Relaxed structures: SrLaFe2O6

One point defect at a time was put into SrLaFe2O6: La-on-Fe antisite; B interstitial. The perfect cell has 40 atoms. Its lattice was held, and the atoms relaxed.

SrLaFe2O6 (R32), spin-polarized, relaxed in PBEsol:
{"group": "R32", "cell": {"a": 5.377, "c": 13.124}, "sites": [["Fe", "6c", 0, 0, 0.2501], ["La", "3b", 0, 0, 0.5], ["O", "9d", 0, 0.4842, 0], ["O", "9e", 0, 0.5218, 0.5], ["Sr", "3a", 0, 0, 0]]}

A neutral La-on-Fe antisite in SrLaFe2O6 (R32), 40-atom cell, spin-polarized, relaxed in PBEsol:
{"group": "R3", "cell": {"a": 10.753, "c": 13.124}, "sites": [["Fe", "3a", 0, 0, 0.2508], ["Fe", "9b", 0.0005, 0.5, 0.2499], ["Fe", "9b", 0.1664, 0.3338, 0.0826], ["La", "3a", 0, 0, 0.4955], ["La", "3a", 0, 0, 0.7532], ["La", "9b", 0.1722, 0.817, 0.8336], ["O", "9b", 0.0109, 0.7764, 0.9884], ["O", "9b", 0.012, 0.7337, 0.4878], ["O", "9b", 0.0517, 0.868, 0.6563], ["O", "9b", 0.0715, 0.3916, 0.6809], ["O", "9b", 0.0767, 0.1647, 0.1673], ["O", "9b", 0.1156, 0.4374, 0.1771], ["O", "9b", 0.1647, 0.0867, 0.3325], ["O", "9b", 0.1876, 0.0431, 0.843], ["Sr", "3a", 0, 0, 0.0029], ["Sr", "9b", 0.015, 0.5034, 0.9999]]}

A neutral B interstitial in SrLaFe2O6 (R32), 40-atom cell, spin-polarized, relaxed in PBEsol:
41
Lattice="-5.3766 3.1042 -4.3747 5.3766 3.1042 -4.3747 0 -6.2084 -4.3747" pbc="T T T"
Sr 0.042 -0.036 -13.072
O 1.31 0.8 -10.909
La 0.021 3.038 -10.848
Fe -0.004 -0.025 -9.843
O 4.018 -1.119 -8.992
Sr -0.044 -3.08 -8.781
O 1.399 -0.904 -8.84
O -1.387 -0.839 -8.752
Sr 2.614 1.571 -8.77
O 1.302 3.846 -8.763
O -2.715 -3.161 -8.666
O -0.009 1.463 -8.618
Sr -2.636 1.352 -8.471
O 2.466 -3.355 -8.388
Fe 2.765 -1.64 -7.818
Fe -2.745 -1.619 -7.639
Fe -0.005 3.112 -7.632
O 2.87 0.158 -6.791
La -2.751 -4.619 -6.612
La -0.459 0.055 -6.64
O -0.062 4.692 -6.619
O -1.339 -2.296 -6.529
O 4.007 -2.223 -6.53
O -2.81 -0.034 -6.517
O -1.382 2.351 -6.504
O 1.4 2.46 -6.476
La -2.646 4.57 -6.447
O 1.45 -1.649 -6.304
O 4.019 2.669 -6.322
B 1.939 -0.408 -5.983
Fe -0.045 -3.144 -5.423
Fe -2.747 1.56 -5.399
Fe 2.766 1.74 -5.438
O 1.449 0.311 -4.924
O 4.004 0.708 -4.457
O 1.36 -3.907 -4.417
O -1.34 0.732 -4.389
O -0.22 -1.756 -4.083
Fe -0.044 -0.03 -3.229
O 0.312 1.721 -2.432
O 1.36 -0.723 -2.18
